Relaxed structures: Pt2CuAl

Superlattices of Pt2CuAl and Ag2CuAl were built with (001) interfaces. Each has n planes of Pt and then n of Ag, and n was varied. Each stands free: its atoms and lattice relaxed, so the two kinds of layer share one in-plane lattice. The two pure crystals are given unstrained, in the same structure.

Pt2CuAl (P4/mmm), relaxed in LDA (Quantum ESPRESSO):
{"group": "P4/mmm", "cell": {"a": 3.911, "c": 3.47}, "sites": [["Al", "1a", 0, 0, 0], ["Cu", "1c", 0.5, 0.5, 0], ["Pt", "2e", 0, 0.5, 0.5]]}

AgPtCuAl (P4/mmm), 2 + 2 superlattice, relaxed in LDA (Quantum ESPRESSO):
{"group": "P4/mmm", "cell": {"a": 3.895, "c": 14.609}, "sites": [["Ag", "4i", 0, 0.5, 0.1297], ["Al", "1a", 0, 0, 0], ["Al", "1b", 0, 0, 0.5], ["Al", "2g", 0, 0, 0.2649], ["Cu", "1c", 0.5, 0.5, 0], ["Cu", "1d", 0.5, 0.5, 0.5], ["Cu", "2h", 0.5, 0.5, 0.258], ["Pt", "4i", 0, 0.5, 0.3794]]}

Ag2CuAl (P4/mmm), unstable to distortion according to a learned potential, relaxed in LDA (Quantum ESPRESSO):
{"group": "P4/mmm", "cell": {"a": 3.922, "c": 3.73}, "sites": [["Ag", "2e", 0, 0.5, 0.5], ["Al", "1a", 0, 0, 0], ["Cu", "1c", 0.5, 0.5, 0]]}
